Relaxed structures: HfZr2Nb2C2N3

A uniaxial stress strained HfZr2Nb2C2N3 along [100]. Positive strain is tensile. Indices refer to the conventional cell of the ordered crystal (Imm2). The atoms and the rest of the lattice relaxed, so that the only stress is the imposed one.

HfZr2Nb2C2N3 (Imm2), relaxed in PBEsol (VASP):
{"group": "Imm2", "cell": {"a": 3.192, "b": 4.503, "c": 15.967}, "sites": [["C", "2a", 0, 0, 0.204], ["C", "2a", 0, 0, 0.9982], ["Hf", "2b", 0, 0.5, 0.001], ["N", "2a", 0, 0, 0.401], ["N", "2a", 0, 0, 0.5999], ["N", "2a", 0, 0, 0.797], ["Nb", "2b", 0, 0.5, 0.2018], ["Nb", "2b", 0, 0.5, 0.797], ["Zr", "2b", 0, 0.5, 0.3974], ["Zr", "2b", 0, 0.5, 0.6027]]}

HfZr2Nb2C2N3 (Imm2), +0.8% uniaxial strain along [100], relaxed in PBEsol (VASP):
{"group": "Imm2", "cell": {"a": 3.218, "b": 4.501, "c": 15.916}, "sites": [["C", "2a", 0, 0, 0.204], ["C", "2a", 0, 0, 0.9982], ["Hf", "2b", 0, 0.5, 0.001], ["N", "2a", 0, 0, 0.4011], ["N", "2a", 0, 0, 0.5999], ["N", "2a", 0, 0, 0.797], ["Nb", "2b", 0, 0.5, 0.2018], ["Nb", "2b", 0, 0.5, 0.7969], ["Zr", "2b", 0, 0.5, 0.3974], ["Zr", "2b", 0, 0.5, 0.6028]]}

HfZr2Nb2C2N3 (Imm2), +1.6% uniaxial strain along [100], relaxed in PBEsol (VASP):
{"group": "Imm2", "cell": {"a": 3.244, "b": 4.498, "c": 15.867}, "sites": [["C", "2a", 0, 0, 0.204], ["C", "2a", 0, 0, 0.9981], ["Hf", "2b", 0, 0.5, 0.001], ["N", "2a", 0, 0, 0.4011], ["N", "2a", 0, 0, 0.5999], ["N", "2a", 0, 0, 0.797], ["Nb", "2b", 0, 0.5, 0.2019], ["Nb", "2b", 0, 0.5, 0.7968], ["Zr", "2b", 0, 0.5, 0.3973], ["Zr", "2b", 0, 0.5, 0.6028]]}

HfZr2Nb2C2N3 (Imm2), +2.4% uniaxial strain along [100], relaxed in PBEsol (VASP):
{"group": "Imm2", "cell": {"a": 3.269, "b": 4.494, "c": 15.82}, "sites": [["C", "2a", 0, 0, 0.204], ["C", "2a", 0, 0, 0.998], ["Hf", "2b", 0, 0.5, 0.0011], ["N", "2a", 0, 0, 0.4011], ["N", "2a", 0, 0, 0.5999], ["N", "2a", 0, 0, 0.797], ["Nb", "2b", 0, 0.5, 0.202], ["Nb", "2b", 0, 0.5, 0.7968], ["Zr", "2b", 0, 0.5, 0.3973], ["Zr", "2b", 0, 0.5, 0.6029]]}

HfZr2Nb2C2N3 (Imm2), +2.4% uniaxial strain along [100], other dimensions held, relaxed in PBEsol (VASP):
{"group": "Imm2", "cell": {"a": 3.269, "b": 4.503, "c": 15.967}, "sites": [["C", "2a", 0, 0, 0.204], ["C", "2a", 0, 0, 0.998], ["Hf", "2b", 0, 0.5, 0.0011], ["N", "2a", 0, 0, 0.4012], ["N", "2a", 0, 0, 0.5998], ["N", "2a", 0, 0, 0.7971], ["Nb", "2b", 0, 0.5, 0.2022], ["Nb", "2b", 0, 0.5, 0.7963], ["Zr", "2b", 0, 0.5, 0.3974], ["Zr", "2b", 0, 0.5, 0.6029]]}
